Relaxed structures: Li6MnCl8

In Li6MnCl8, every Mn atom was replaced by Fe, Ni or Cd. Each began in the structure of Li6MnCl8, and the atoms and the lattice relaxed within its symmetry.

Li6MnCl8 (Fm-3m), spin-polarized, relaxed in LDA (VASP):
{"group": "Fm-3m", "cell": {"a": 9.982}, "sites": [["Cl", "8c", 0.25, 0.25, 0.25], ["Cl", "24e", 0, 0, 0.2466], ["Li", "24d", 0, 0.25, 0.25], ["Mn", "4a", 0, 0, 0]]}

Li6MnCl8 (Fm-3m), spin-polarized, relaxed in r2SCAN (GPAW):
{"group": "Fm-3m", "cell": {"a": 10.307}, "sites": [["Cl", "8c", 0.25, 0.25, 0.25], ["Cl", "24e", 0, 0, 0.2449], ["Li", "24d", 0, 0.25, 0.25], ["Mn", "4a", 0, 0, 0]]}

Li6MnCl8 (Fm-3m), spin-polarized, relaxed in RPBE (SIESTA):
{"group": "Fm-3m", "cell": {"a": 10.639}, "sites": [["Cl", "8c", 0.25, 0.25, 0.25], ["Cl", "24e", 0, 0, 0.2412], ["Li", "24d", 0, 0.25, 0.25], ["Mn", "4a", 0, 0, 0]]}

Li6FeCl8 (Fm-3m), spin-polarized, relaxed in PBE (GPAW):
{"group": "Fm-3m", "cell": {"a": 10.324}, "sites": [["Cl", "8c", 0.25, 0.25, 0.25], ["Cl", "24e", 0, 0, 0.2404], ["Fe", "4a", 0, 0, 0], ["Li", "24d", 0, 0.25, 0.25]]}

Li6FeCl8 (Fm-3m), spin-polarized, relaxed in LDA (VASP):
{"group": "Fm-3m", "cell": {"a": 9.938}, "sites": [["Cl", "8c", 0.25, 0.25, 0.25], ["Cl", "24e", 0, 0, 0.243], ["Fe", "4a", 0, 0, 0], ["Li", "24d", 0, 0.25, 0.25]]}

Li6NiCl8 (Fm-3m), spin-polarized, relaxed in PBE (GPAW):
{"group": "Fm-3m", "cell": {"a": 10.274}, "sites": [["Cl", "8c", 0.25, 0.25, 0.25], ["Cl", "24e", 0, 0, 0.2358], ["Li", "24d", 0, 0.25, 0.25], ["Ni", "4a", 0, 0, 0]]}

Li6CdCl8 (Fm-3m), relaxed in r2SCAN (GPAW):
{"group": "Fm-3m", "cell": {"a": 10.381}, "sites": [["Cd", "4a", 0, 0, 0], ["Cl", "8c", 0.25, 0.25, 0.25], ["Cl", "24e", 0, 0, 0.2509], ["Li", "24d", 0, 0.25, 0.25]]}

Li6CdCl8 (Fm-3m), relaxed in RPBE (SIESTA):
{"group": "Fm-3m", "cell": {"a": 10.74}, "sites": [["Cd", "4a", 0, 0, 0], ["Cl", "8c", 0.25, 0.25, 0.25], ["Cl", "24e", 0, 0, 0.2483], ["Li", "24d", 0, 0.25, 0.25]]}
